Relaxed structures: Ru3Pt

The amount of Zn in Ru3Pt was varied, by putting it in place of one Pt atom in cells of 32 and 16 atoms. In each cell the atoms and the lattice relaxed.

Ru3Pt (Pmm2), relaxed in r2SCAN (VASP):
{"group": "Pmm2", "cell": {"a": 2.734, "b": 4.327, "c": 4.725}, "sites": [["Pt", "1b", 0, 0.5, 0.8361], ["Ru", "1a", 0, 0, 0.1701], ["Ru", "1c", 0.5, 0, 0.6597], ["Ru", "1d", 0.5, 0.5, 0.3341]]}

Zn substituting for Pt in Ru3Pt (Pmm2), 12.5% Zn, relaxed in r2SCAN (VASP):
{"group": "Imm2", "cell": {"a": 8.638, "b": 10.943, "c": 9.43}, "sites": [["Pt", "2a", 0, 0, 0.1677], ["Pt", "2b", 0, 0.5, 0.1672], ["Pt", "2b", 0, 0.5, 0.6678], ["Pt", "4d", 0, 0.246, 0.6681], ["Pt", "4d", 0, 0.2498, 0.1685], ["Ru", "4c", 0.2492, 0.5, 0.333], ["Ru", "4c", 0.2495, 0.5, 0.835], ["Ru", "4d", 0, 0.1238, 0.4175], ["Ru", "4d", 0, 0.1257, 0.9172], ["Ru", "4d", 0, 0.374, 0.4167], ["Ru", "4d", 0, 0.3745, 0.9167], ["Ru", "8e", 0.2493, 0.3748, 0.5803], ["Ru", "8e", 0.2497, 0.2488, 0.8352], ["Ru", "8e", 0.2499, 0.3774, 0.0805], ["Zn", "2a", 0, 0, 0.668]]}

Zn substituting for Pt in Ru3Pt (Pmm2), 12.5% Zn, relaxed in PBEsol (VASP):
{"group": "Imm2", "cell": {"a": 8.593, "b": 10.873, "c": 9.369}, "sites": [["Pt", "2a", 0, 0, 0.1677], ["Pt", "2b", 0, 0.5, 0.1672], ["Pt", "2b", 0, 0.5, 0.6677], ["Pt", "4d", 0, 0.2465, 0.668], ["Pt", "4d", 0, 0.2497, 0.1685], ["Ru", "4c", 0.2491, 0.5, 0.3333], ["Ru", "4c", 0.2495, 0.5, 0.835], ["Ru", "4d", 0, 0.1239, 0.4173], ["Ru", "4d", 0, 0.1257, 0.917], ["Ru", "4d", 0, 0.3741, 0.4165], ["Ru", "4d", 0, 0.3745, 0.9168], ["Ru", "8e", 0.2494, 0.3748, 0.5804], ["Ru", "8e", 0.2496, 0.2489, 0.8351], ["Ru", "8e", 0.2499, 0.3772, 0.0806], ["Zn", "2a", 0, 0, 0.6679]]}

Zn substituting for Pt in Ru3Pt (Pmm2), 25% Zn, relaxed in r2SCAN (VASP):
{"group": "Fmm2", "cell": {"a": 8.639, "b": 10.932, "c": 9.408}, "sites": [["Pt", "4a", 0, 0, 0.6677], ["Pt", "8c", 0, 0.247, 0.1685], ["Ru", "8b", 0.25, 0.25, 0.3353], ["Ru", "8c", 0, 0.1251, 0.9166], ["Ru", "8c", 0, 0.126, 0.4171], ["Ru", "8d", 0.2488, 0, 0.8334], ["Ru", "16e", 0.2485, 0.1223, 0.5807], ["Zn", "4a", 0, 0, 0.1677]]}

Zn substituting for Pt in Ru3Pt (Pmm2), 25% Zn, relaxed in PBEsol (VASP):
{"group": "Fmm2", "cell": {"a": 8.594, "b": 10.863, "c": 9.348}, "sites": [["Pt", "4a", 0, 0, 0.6677], ["Pt", "8c", 0, 0.2475, 0.1685], ["Ru", "8b", 0.25, 0.25, 0.3352], ["Ru", "8c", 0, 0.1251, 0.9165], ["Ru", "8c", 0, 0.126, 0.4171], ["Ru", "8d", 0.2488, 0, 0.8336], ["Ru", "16e", 0.2486, 0.1227, 0.5808], ["Zn", "4a", 0, 0, 0.1674]]}
